Relaxed structures: BaMgAg2In

In BaMgAg2In, one Ba atom in 5 was replaced by Sr or Cs. All runs used one cell of 25 atoms, in which the atoms and the lattice relaxed.

BaMgAg2In (I-4m2), relaxed in r2SCAN:
{"group": "I-4m2", "cell": {"a": 4.573, "c": 12.717}, "sites": [["Ag", "4e", 0, 0, 0.3866], ["Ba", "2a", 0, 0, 0], ["In", "2d", 0, 0.5, 0.75], ["Mg", "2c", 0, 0.5, 0.25]]}

BaMgAg2In (I-4m2), relaxed in PBEsol:
{"group": "I-4m2", "cell": {"a": 4.518, "c": 12.553}, "sites": [["Ag", "4e", 0, 0, 0.3877], ["Ba", "2a", 0, 0, 0], ["In", "2d", 0, 0.5, 0.75], ["Mg", "2c", 0, 0.5, 0.25]]}

BaMgAg2In (I-4m2), relaxed in HSE06:
{"group": "I-4m2", "cell": {"a": 4.593, "c": 12.889}, "sites": [["Ag", "4e", 0, 0, 0.387], ["Ba", "2a", 0, 0, 0], ["In", "2d", 0, 0.5, 0.75], ["Mg", "2c", 0, 0.5, 0.25]]}

Sr substituting for Ba in BaMgAg2In (I-4m2), 1 in 5, relaxed in r2SCAN:
{"group": "I-4", "cell": {"a": 10.171, "c": 12.689}, "sites": [["Ag", "4e", 0, 0, 0.3874], ["Ag", "8g", 0.0981, 0.7041, 0.112], ["Ag", "8g", 0.0989, 0.7037, 0.8871], ["Ba", "8g", 0.0999, 0.6992, 0.5], ["In", "2d", 0, 0.5, 0.75], ["In", "8g", 0.1004, 0.2004, 0.2509], ["Mg", "2c", 0, 0.5, 0.25], ["Mg", "8g", 0.0997, 0.1993, 0.7505], ["Sr", "2a", 0, 0, 0]]}

Sr substituting for Ba in BaMgAg2In (I-4m2), 1 in 5, relaxed in PBEsol:
{"group": "I-4", "cell": {"a": 10.05, "c": 12.544}, "sites": [["Ag", "4e", 0, 0, 0.3885], ["Ag", "8g", 0.0981, 0.704, 0.1112], ["Ag", "8g", 0.0989, 0.7036, 0.8881], ["Ba", "8g", 0.0998, 0.6992, 0.5], ["In", "2d", 0, 0.5, 0.75], ["In", "8g", 0.1004, 0.2004, 0.2511], ["Mg", "2c", 0, 0.5, 0.25], ["Mg", "8g", 0.0998, 0.1996, 0.7501], ["Sr", "2a", 0, 0, 0]]}

Sr substituting for Ba in BaMgAg2In (I-4m2), 1 in 5, relaxed in HSE06:
{"group": "I-4", "cell": {"a": 10.217, "c": 12.86}, "sites": [["Ag", "4e", 0, 0, 0.3878], ["Ag", "8g", 0.0975, 0.7045, 0.1116], ["Ag", "8g", 0.0988, 0.7041, 0.8874], ["Ba", "8g", 0.0997, 0.6993, 0.5001], ["In", "2d", 0, 0.5, 0.75], ["In", "8g", 0.1007, 0.2007, 0.2515], ["Mg", "2c", 0, 0.5, 0.25], ["Mg", "8g", 0.0999, 0.1993, 0.7501], ["Sr", "2a", 0, 0, 0]]}

Cs substituting for Ba in BaMgAg2In (I-4m2), 1 in 5, relaxed in r2SCAN:
{"group": "I-4", "cell": {"a": 10.311, "c": 12.688}, "sites": [["Ag", "4e", 0, 0, 0.3854], ["Ag", "8g", 0.0974, 0.6951, 0.1136], ["Ag", "8g", 0.1027, 0.6961, 0.884], ["Ba", "8g", 0.1007, 0.7006, 0.5009], ["Cs", "2a", 0, 0, 0], ["In", "2d", 0, 0.5, 0.75], ["In", "8g", 0.1025, 0.2019, 0.2517], ["Mg", "2c", 0, 0.5, 0.25], ["Mg", "8g", 0.1012, 0.1976, 0.7493]]}

Cs substituting for Ba in BaMgAg2In (I-4m2), 1 in 5, relaxed in PBEsol:
{"group": "I-4", "cell": {"a": 10.186, "c": 12.5}, "sites": [["Ag", "4e", 0, 0, 0.3868], ["Ag", "8g", 0.0977, 0.6952, 0.1121], ["Ag", "8g", 0.103, 0.696, 0.8854], ["Ba", "8g", 0.1009, 0.7006, 0.5008], ["Cs", "2a", 0, 0, 0], ["In", "2d", 0, 0.5, 0.75], ["In", "8g", 0.102, 0.2018, 0.2513], ["Mg", "2c", 0, 0.5, 0.25], ["Mg", "8g", 0.1006, 0.1975, 0.7502]]}

Cs substituting for Ba in BaMgAg2In (I-4m2), 1 in 5, relaxed in HSE06:
{"group": "I-4", "cell": {"a": 10.359, "c": 12.873}, "sites": [["Ag", "4e", 0, 0, 0.3857], ["Ag", "8g", 0.0973, 0.6949, 0.1132], ["Ag", "8g", 0.1029, 0.6962, 0.8841], ["Ba", "8g", 0.1008, 0.7007, 0.501], ["Cs", "2a", 0, 0, 0], ["In", "2d", 0, 0.5, 0.75], ["In", "8g", 0.1026, 0.2021, 0.2517], ["Mg", "2c", 0, 0.5, 0.25], ["Mg", "8g", 0.1013, 0.1973, 0.7494]]}
